Crystal record: Sr2TiIrO6 (P4/mmm)

Sr2TiIrO6 was modelled from Sr2TiRuO6 (P4/mmm; itself made from SrRuO3 by substitution) by replacing Ru by Ir.

How was it computed?
VASP relaxed the cell in r2SCAN, with PBE PAW potentials (O, Ti_sv, Sr_sv, Ir), a 520 eV cutoff, Gaussian smearing of 0.1 eV. A copy was also relaxed with PBEsol (VASP) and the machine-learned potential MACE-MPA-0.

Computing times, on virtual CPUs of a shared Intel Xeon server
Method | k-points | One run
r2SCAN (VASP) | 6×6×8 | not given
r2SCAN (GPAW) | 6×6×8 | 3.7 min on 8 CPUs
PBEsol (VASP) | 6×6×8 | not given
TPSS (VASP) | 6×6×8 | not given
MACE-MPA-0 | n/a | under 1 s on 1 CPU
One run is the wall time to compute the 10-atom cell from scratch, at fixed geometry with those k-points, plus any analysis of its bands, orbitals and charges, which differs between methods.

A machine-learned potential finds that this structure, once disturbed, distorts and gains at least 15 meV per atom. The density of states is a broadened average over interpolated bands, and can be 20% or more from the value at the Fermi level itself.

What does the calculation predict?
Formation energy (eV/atom): r2SCAN gives −2.659, PBEsol gives −2.499, MACE-MPA-0 gives −2.515
Volume per atom (Å³): r2SCAN gives 12.20, PBEsol gives 12.00, MACE-MPA-0 gives 12.52
Bulk modulus (GPa): MACE-MPA-0 gives 171
Density of states at E_F (states/eV per atom): r2SCAN gives 0.37, PBEsol gives 0.37

It has no band gap in r2SCAN, and the states at the Fermi level are mainly Ir d and O p. Local-orbital LDA in the program SIESTA disagrees on the bulk modulus, giving 214 GPa.

What is known of its stability?
At 0 K, PBEsol finds it unstable, with imaginary vibration at the zone centre (down to 65i cm⁻¹).

Where are the atoms?
{"space_group": "P4/mmm (No. 123)", "abc_angstrom": [5.585, 5.585, 3.91], "angles": [90, 90, 90], "sites": [["O", "4j", 0.2539, 0.2539, 0], ["O", "1b", 0, 0, 0.5], ["O", "1d", 0.5, 0.5, 0.5], ["Ti", "1c", 0.5, 0.5, 0], ["Sr", "2e", 0, 0.5, 0.5], ["Ir", "1a", 0, 0, 0]]}